Relaxed structures: Pt2CuAl6

Hydrostatic pressure was applied to Pt2CuAl6. The atoms and the lattice relaxed at each pressure.

Pt2CuAl6 (P-3m1), at 2 GPa, relaxed in r2SCAN (VASP):
{"group": "P-3m1", "cell": {"a": 4.088, "c": 10.217}, "sites": [["Al", "2c", 0, 0, 0.2428], ["Al", "2d", "1/3", "2/3", 0.4213], ["Al", "2d", "1/3", "2/3", 0.9215], ["Cu", "1a", 0, 0, 0], ["Pt", "2d", "1/3", "2/3", 0.6712]]}

Pt2CuAl6 (P-3m1), at 2 GPa, relaxed in PBEsol (Quantum ESPRESSO):
{"group": "P-3m1", "cell": {"a": 4.08, "c": 10.205}, "sites": [["Al", "2c", 0, 0, 0.2423], ["Al", "2d", "1/3", "2/3", 0.4213], ["Al", "2d", "1/3", "2/3", 0.9216], ["Cu", "1a", 0, 0, 0], ["Pt", "2d", "1/3", "2/3", 0.6713]]}

Pt2CuAl6 (P-3m1), at 4 GPa, relaxed in r2SCAN (VASP):
{"group": "P-3m1", "cell": {"a": 4.068, "c": 10.171}, "sites": [["Al", "2c", 0, 0, 0.2421], ["Al", "2d", "1/3", "2/3", 0.4213], ["Al", "2d", "1/3", "2/3", 0.9219], ["Cu", "1a", 0, 0, 0], ["Pt", "2d", "1/3", "2/3", 0.6714]]}

Pt2CuAl6 (P-3m1), at 4 GPa, relaxed in PBEsol (Quantum ESPRESSO):
{"group": "P-3m1", "cell": {"a": 4.059, "c": 10.16}, "sites": [["Al", "2c", 0, 0, 0.2416], ["Al", "2d", "1/3", "2/3", 0.4213], ["Al", "2d", "1/3", "2/3", 0.922], ["Cu", "1a", 0, 0, 0], ["Pt", "2d", "1/3", "2/3", 0.6714]]}

Pt2CuAl6 (P-3m1), at 6 GPa, relaxed in r2SCAN (VASP):
{"group": "P-3m1", "cell": {"a": 4.049, "c": 10.129}, "sites": [["Al", "2c", 0, 0, 0.2415], ["Al", "2d", "1/3", "2/3", 0.4213], ["Al", "2d", "1/3", "2/3", 0.9223], ["Cu", "1a", 0, 0, 0], ["Pt", "2d", "1/3", "2/3", 0.6715]]}

Pt2CuAl6 (P-3m1), at 6 GPa, relaxed in PBEsol (Quantum ESPRESSO):
{"group": "P-3m1", "cell": {"a": 4.039, "c": 10.115}, "sites": [["Al", "2c", 0, 0, 0.241], ["Al", "2d", "1/3", "2/3", 0.4213], ["Al", "2d", "1/3", "2/3", 0.9224], ["Cu", "1a", 0, 0, 0], ["Pt", "2d", "1/3", "2/3", 0.6716]]}
